Relaxed structures: LaNi2In

Films of LaNi2In with (11-20) faces were cut to different thicknesses. Each has the bulk's composition, and bare surfaces. Indices refer to the conventional cell of the ordered crystal (R-3m). The in-plane lattice was held at the bulk's, and all atoms relaxed.

The (11-20) surface of LaNi2In (R-3m), 4.4 Å film, relaxed in r2SCAN (VASP):
8
Lattice="6.9517 -0.0418 0 -1.2111 5.1977 0 0 0 15.2101" pbc="T T F"
In -0.606 2.599 6.213
Ni 4.574 0.531 6.696
La 2.87 2.578 6.667
Ni 1.167 4.625 6.696
La 0 0 8.543
Ni 5.248 2.005 8.514
Ni 0.493 3.15 8.514
In 3.476 -0.021 8.998

The (11-20) surface of LaNi2In (R-3m), 4.4 Å film, relaxed in PBEsol (VASP):
8
Lattice="6.8604 0.0001 0 -1.1643 5.1157 0 0 0 15.2101" pbc="T T F"
In -0.582 2.558 6.214
Ni 4.574 0.487 6.708
La 2.848 2.558 6.725
Ni 1.122 4.629 6.708
La 0 0 8.485
Ni 5.134 2.071 8.502
Ni 0.562 3.045 8.502
In 3.43 0 8.996

The (11-20) surface of LaNi2In (R-3m), 6.6 Å film, relaxed in r2SCAN (VASP):
12
Lattice="6.9517 -0.0418 0 -1.2111 5.1977 0 0 0 17.4203" pbc="T T F"
In -0.606 2.599 6.447
La 2.87 2.578 6.373
Ni 4.555 0.703 6.594
Ni 1.185 4.453 6.594
La 0 0 8.71
In 3.476 -0.021 8.71
Ni 4.992 2.196 8.71
Ni 0.749 2.96 8.71
Ni 4.555 0.703 10.826
Ni 1.185 4.453 10.826
In -0.606 2.599 10.973
La 2.87 2.578 11.047

The (11-20) surface of LaNi2In (R-3m), 6.6 Å film, relaxed in PBEsol (VASP):
12
Lattice="6.8604 0.0001 0 -1.1643 5.1157 0 0 0 17.4203" pbc="T T F"
La 2.848 2.558 6.426
In -0.582 2.558 6.457
Ni 4.551 0.668 6.609
Ni 1.145 4.447 6.609
La 0 0 8.71
In 3.43 0 8.71
Ni 4.909 2.215 8.71
Ni 0.787 2.901 8.71
Ni 4.551 0.668 10.811
Ni 1.145 4.447 10.811
In -0.582 2.558 10.964
La 2.848 2.558 10.994

The (11-20) surface of LaNi2In (R-3m), 8.8 Å film, relaxed in r2SCAN (VASP):
16
Lattice="6.9517 -0.0418 0 -1.2111 5.1977 0 0 0 19.6304" pbc="T T F"
In -0.606 2.599 6.331
La 2.87 2.578 6.391
Ni 4.534 0.694 6.635
Ni 1.207 4.462 6.635
La 0 0 8.578
Ni 5.057 2.105 8.634
Ni 0.684 3.051 8.634
In 3.476 -0.021 8.834
In -0.606 2.599 10.796
Ni 4.765 0.431 10.996
Ni 0.975 4.724 10.996
La 2.87 2.578 11.053
Ni 5.288 1.842 12.995
Ni 0.452 3.314 12.995
La 0 0 13.24
In 3.476 -0.021 13.3

The (11-20) surface of LaNi2In (R-3m), 8.8 Å film, relaxed in PBEsol (VASP):
16
Lattice="6.8604 0.0001 0 -1.1643 5.1157 0 0 0 19.6304" pbc="T T F"
In -0.582 2.558 6.343
La 2.848 2.558 6.475
Ni 4.533 0.655 6.662
Ni 1.163 4.461 6.662
La 0 0 8.577
Ni 4.973 2.135 8.638
Ni 0.724 2.981 8.638
In 3.43 0 8.846
In -0.582 2.558 10.785
Ni 4.736 0.423 10.993
Ni 0.96 4.693 10.993
La 2.848 2.558 11.053
Ni 5.175 1.903 12.968
Ni 0.521 3.213 12.968
La 0 0 13.156
In 3.43 0 13.288
